Relaxed structures: ErTiSi

Films of ErTiSi with (100) faces were cut to different thicknesses. Each has the bulk's composition, and bare surfaces. The in-plane lattice was held at the bulk's, and all atoms relaxed.

The (100) surface of ErTiSi (P4/nmm), 4.0 Å film, spin-polarized, relaxed in PBEsol:
6
Lattice="3.9823 0 0 0 7.5285 0 0 0 14.9912" pbc="T T F"
Er 0 4.818 6.376
Ti 1.991 0.175 6.571
Si 0 1.804 6.823
Si 1.991 5.725 8.168
Ti 0 7.354 8.42
Er 1.991 2.711 8.615

The (100) surface of ErTiSi (P4/nmm), 4.0 Å film, spin-polarized, relaxed in r2SCAN (doubtful):
6
Lattice="4.025 0 0 0 7.6459 0 0 0 14.9912" pbc="T T F"
Er 0 4.864 6.425
Ti 2.012 0.25 6.585
Si 0 1.88 6.861
Si 2.012 5.765 8.13
Ti 0 7.396 8.406
Er 2.012 2.782 8.567
